Computed properties of Sn4O2ClF3 (P1)

This crystal was derived from Sn2OF2 (C2/m) by replacing 25% of the F by Cl in an ordered pattern.

Structure relaxed by rev-vdW-DF2 in the program VASP. Also run on that structure: the hybrid HSE06@PBE (GPAW) and LAK (VASP).

Computing times, on virtual CPUs of a shared server
Method | k-points | One run
rev-vdW-DF2 (VASP) | 5×5×5 | not given
LAK (VASP) | 5×5×5 | not given
HSE06@PBE (GPAW) | 3×3×3 | 6.5 min on 4 CPUs
One run is the wall time to compute the 10-atom cell from scratch, at fixed geometry with those k-points, plus any analysis of its bands, orbitals and charges, which differs between methods.

The HSE06@PBE k-mesh misses a band edge, which was reached by a step of 0.16 eV along the rev-vdW-DF2 bands. In rev-vdW-DF2, the conduction edge lies off the points of symmetry and was only roughly located, which at times puts the electron mass 10% or more off.

The crystal is triclinic (P1). Its primitive cell in POSCAR format:
Sn4O2ClF3
1.0
-1.0207 -4.7731 -4.9769
-0.7119 4.03 -4.3762
5.2813 0.2052 0.2391
O Cl F Sn
2 1 3 4
Direct
0.3886 0.3708 0.3071
0.5905 0.6303 0.6985
0.8871 0.4524 0.1937
0.2005 0.5104 0.7894
0.5024 0.8654 0.2008
0.4965 0.1359 0.8086
0.3023 0.6936 0.4797
0.6651 0.2952 0.548
0.225 0.2046 0.9717
0.742 0.8414 0.0025

Band gap (eV): rev-vdW-DF2 gives 2.67, HSE06@PBE gives 3.48, LAK gives 3.03
Formation energy (eV/atom): rev-vdW-DF2 gives −1.817
Volume per atom (Å³): rev-vdW-DF2 gives 21.43
Harmonic-mean electron mass (m_e): rev-vdW-DF2 gives 0.569
Harmonic-mean hole mass (m_e): rev-vdW-DF2 gives 1.06

In rev-vdW-DF2 the gap is indirect; the valence edge is mainly Sn s and O p; the conduction edge is mainly Sn p.